Relaxed structures: Ru3Co3Ni2Al4

The amount of Pd in Ru3Co3Ni2Al4 was varied, by putting it in place of one Co atom (8-fold site) in cells of 36 and 24 atoms. In each cell the atoms and the lattice relaxed.

Pd substituting for Co (8-fold site) in Ru3Co3Ni2Al4 (P2/m), 11.1% Pd, spin-polarized, relaxed in PBEsol:
{"group": "P-1", "cell": {"a": 7.026, "b": 8.637, "c": 8.65, "alpha": 91.05, "beta": 113.17, "gamma": 113.37}, "sites": [["Al", "2i", 0.0788, 0.5932, 0.2514], ["Al", "2i", 0.0814, 0.9179, 0.9192], ["Al", "2i", 0.2515, 0.0814, 0.4149], ["Al", "2i", 0.256, 0.409, 0.0769], ["Al", "2i", 0.4124, 0.9181, 0.2519], ["Al", "2i", 0.4207, 0.5924, 0.592], ["Co", "2i", 0.0024, 0.1624, 0.8325], ["Co", "2i", 0.3312, 0.162, 0.1634], ["Co", "2i", 0.3315, 0.8368, 0.5031], ["Co", "2i", 0.3334, 0.4986, 0.8337], ["Ni", "2i", 0.0819, 0.2465, 0.5903], ["Ni", "2i", 0.2639, 0.7517, 0.7537], ["Ni", "2i", 0.4141, 0.2542, 0.9216], ["Pd", "1g", 0, 0.5, 0.5], ["Ru", "1d", 0.5, 0, 0], ["Ru", "2i", 0.1585, 0.3324, 0.3353], ["Ru", "2i", 0.1693, 0.9994, 0.6683], ["Ru", "2i", 0.1724, 0.6649, 0.9963], ["Ru", "2i", 0.4959, 0.3344, 0.6708]]}

Pd substituting for Co (8-fold site) in Ru3Co3Ni2Al4 (P2/m), 16.7% Pd, spin-polarized, relaxed in PBEsol:
{"group": "C2/m", "cell": {"a": 16.287, "b": 5.838, "c": 6.406, "beta": 107.49}, "sites": [["Al", "8j", 0.0462, 0.2456, 0.8289], ["Al", "8j", 0.2094, 0.2511, 0.1623], ["Co", "2c", 0, 0, 0.5], ["Co", "4i", 0.1686, 0.5, 0.8286], ["Co", "4i", 0.1692, 0, 0.8336], ["Ni", "8j", 0.1263, 0.2405, 0.5098], ["Pd", "2d", 0, 0.5, 0.5], ["Ru", "4i", 0.0833, 0, 0.1772], ["Ru", "4i", 0.084, 0.5, 0.1763], ["Ru", "4i", 0.2489, 0.5, 0.5012]]}
